SrCa3CrO6 (C2/c)

The starting structure is that of Sr4RhO6 (R-3c), with Rh replaced by Cr, and the Sr on one of its sites replaced by Ca.

VASP relaxed the atoms and the lattice in PBE+U, with PBE PAW potentials (O, Ca_pv, Cr_pv, Sr_sv), a 520 eV cutoff, Gaussian smearing of 0.05 eV, U = 3.7 eV on Cr d and 4×4×4 k-points along the computed cell's own vectors. r2SCAN was run once at that geometry, with no U, from the same starting spins. Its potential for Cr has the 3p shell in the core. The spins are collinear and spin–orbit coupling is left out, so no moment has an orbital part. An atom's moment is the part within a sphere round it, so the atoms' moments needn't add up to the cell's. In a test, such moments on V to Ni lay typically 0.2 to 0.4 μB from measured ordered moments. In a test, a search of spin orders like the one below ended with antiparallel spins for three in four known antiferromagnets, and with parallel ones for seven in eight ferromagnets.

Computing times, on virtual CPUs of a shared Intel Xeon server
Method | k-points | Work | Runs | Total CPU time
PBE+U (VASP) | 4×4×4 | 1 cell of 22 atoms, relaxed | 33 | 43 h
r2SCAN (VASP) | 4×4×4 | 1 cell of 22 atoms, fixed geometry | 1 | 2 h
A total includes any relaxation, mostly from another method's geometry, and further runs for band edges, spin states, other properties or references, whose cells and meshes can differ.

The PBE+U formation energy is against the pure elements, each relaxed by the same method but with no U on Cr. It includes the fitted corrections of Wang et al. (2021) that the Materials Project uses: −0.687 eV for each O and −1.999 eV for each Cr. In a test on known compounds, such values lay typically 0.05 eV per atom from measured enthalpies, and over 0.18 in one case of ten. It doesn't show whether the crystal is stable against other compounds.

The crystal is monoclinic, C2/c (No. 15), with a = 10.408 Å, b = 8.962 Å, c = 6.382 Å, β = 91.7°. These and the sites are of the conventional cell, and the computed one has 22 atoms.

Element | Site | Position | Spin moment in PBE+U (μB) | Spin moment in r2SCAN (μB)
O | 8f | 0.1058, 0.1074, 0.5803 | 0.00 | 0.02
O | 8f | 0.2361, 0.1775, 0.2155 | −0.02 | −0.02
O | 8f | 0.1239, 0.4039, 0.4253 | −0.03 | −0.03
Ca | 8f | 0.2546, 0.4293, 0.1183 | 0.00 | 0.00
Ca | 4e | 0, 0.1134, 1/4 | 0.00 | 0.01
Cr | 4d | 1/4, 3/4, 0 | 2.06 | 2.00
Sr | 4e | 0, 0.6433, 1/4 | 0.00 | 0.00

Net spin moment of the 22-atom cell: PBE+U gives 4.00 μB, r2SCAN gives 4.00 μB
Formation energy: PBE+U gives −2.922 eV/atom
Volume: PBE+U gives 13.52 Å³ per atom

In PBE+U the state given has parallel spins, and a gap at the computed k-points. Its spins started with sizes of 4 μB on Cr. The crystal was first relaxed from a start with parallel spins, and one other pattern of signs was then tried at that geometry. The first state was taken further. The other had antiparallel spins that cancel, and lay 88 meV per atom of Cr above it. An order that wasn't tried may lie lower. While the symmetry was kept, the lowest of these states had partly filled d levels and no gap. So it was relaxed again with no symmetry, which lets the d orbitals fill otherwise. That lowered it by 58 meV per atom, and gave the structure and values here. The orders weren't compared again. Any distortions of under 0.02 Å were then averaged out. The crystal started in the space group R-3c and ended in C2/c. That change may belong to this one state at 0 K, and need not be seen in a sample.